Computed properties of Mg3LuTe4 (Cmmm)

This crystal was built from Ca3YTe4 (Cmmm) by replacing Ca by Mg, then replacing Y by Lu.

VASP relaxed the cell in PBEsol, with PBE PAW potentials (Mg, Te, Lu), a 500 eV cutoff, Gaussian smearing of 0.1 eV. A copy was also relaxed with the machine-learned potential PET-OMat-S and r2SCAN (VASP).

Computing times, on virtual CPUs of a shared AMD EPYC server
Method | k-points | One run
PBEsol (VASP) | 6×6×9 | 76 s on 4 CPUs
r2SCAN (VASP) | 6×6×9 | 78 s on 12 CPUs
OFR2 (VASP) | 6×6×9 | 4.7 min on 2 CPUs
HSE06 (VASP) | 6×6×8 | 45 min on 16 CPUs
PET-OMat-S | n/a | under 1 s on 1 CPU
One run is the wall time to compute the 8-atom cell from scratch, at fixed geometry with those k-points, plus any analysis of its bands, orbitals and charges, which differs between methods. HSE06 (VASP) takes its exact exchange from every second k-point along each axis.

The density of states is a broadened average over interpolated bands, and can be 20% or more from the value at the Fermi level itself.

Property | PBEsol | PET-OMat-S | r2SCAN
Formation energy (eV/atom) | −0.884 | −0.889 | −1.034
Volume per atom (Å³) | 26.55 | 27.62 | 27.24
Bulk modulus (GPa) | n/a | 42 | n/a
Density of states at E_F (states/eV per atom) | 0.35 | n/a | 0.36

It has no band gap in PBEsol. It has none in HSE06 either.

At 0 K, PET-OMat-S finds no imaginary vibration in a supercell of 16 atoms.

The crystal is orthorhombic (Cmmm). Its primitive cell in POSCAR format:
Mg3LuTe4
1.0
-7.352 0.0039 0
2.3741 -6.9581 0
0 0 4.153
Mg Lu Te
3 1 4
Direct
0 0 0
0 0.5 0.5
0.5 0 0.5
0.5 0.5 0
0.2453 0.2453 0.5
0.7547 0.7547 0.5
0.7522 0.2478 0
0.2478 0.7522 0